Computed properties of PbPtO3 (Cmcm)

This crystal was built from SrPtO3 (Cmcm) by replacing Sr by Pb.

Method
VASP relaxed the cell in HSE06, with PBE PAW potentials (O, Pt, Pb_d), a 520 eV cutoff, Gaussian smearing of 0.02 eV, 25% exact exchange screened at 0.2 1/Å, and energies, forces and stresses corrected to twice the k-points along each axis by r2SCAN's change. A copy was also relaxed with r2SCAN (VASP) and the machine-learned potential MACE-MPA-0+D3(BJ).

Computing times, on virtual CPUs of a shared Intel Xeon server
Method | k-points | One run
HSE06 (VASP) | 5×5×2 | 27 min on 16 CPUs
r2SCAN (VASP) | 8×8×3 | 4.1 min on 2 CPUs
revTPSS (VASP) | 8×8×3 | 5.4 min on 2 CPUs
SCAN+rVV10 (VASP) | 8×8×3 | 4.1 min on 4 CPUs
r2SCANh (VASP) | 4×4×2 | 4.9 min on 16 CPUs
MACE-MPA-0+D3(BJ) | n/a | under 1 s on 1 CPU
One run is the wall time to compute the 10-atom cell from scratch, at fixed geometry with those k-points, plus any analysis of its bands, orbitals and charges, which differs between methods. Semilocal runs correct the energies, forces and stresses of HSE06 (VASP) for a coarse k-mesh, and a single run's time leaves them out.

Spin-orbit coupling is left out of the properties listed below, though the crystal holds Pb and Pt. The HSE06 k-mesh is coarse, which can put its gap about 0.05 eV off.

Structure
The crystal is orthorhombic (Cmcm). Its primitive cell in extended XYZ format, in Å:
10
Lattice="1.6001 -5.4368 0 1.6001 5.4368 0 0 0 7.5216" pbc="T T T"
O 1.6 4.698 1.88
O 1.6 -4.698 5.641
O 1.6 -1.242 4.003
O 1.6 1.242 3.518
O 1.6 1.242 0.242
O 1.6 -1.242 7.279
Pb 1.6 -2.503 1.88
Pb 1.6 2.503 5.641
Pt 0 0 0
Pt 0 0 3.761

Properties
Property | Method and value
Band gap (eV) | HSE06 gives 1.42, r2SCAN gives 0.54
Formation energy (eV/atom) | HSE06 gives −0.739, r2SCAN gives −0.910, MACE-MPA-0+D3(BJ) gives −0.925
Volume per atom (Å³) | HSE06 gives 13.09, r2SCAN gives 13.13, MACE-MPA-0+D3(BJ) gives 13.38
Bulk modulus (GPa) | MACE-MPA-0+D3(BJ) gives 103

In HSE06 the gap is indirect. Local-orbital LDA in the program SIESTA disagrees on the band gap, giving 0.17 eV.

Stability
At 0 K, MACE-MPA-0+D3(BJ) finds no imaginary vibration in a supercell of 80 atoms.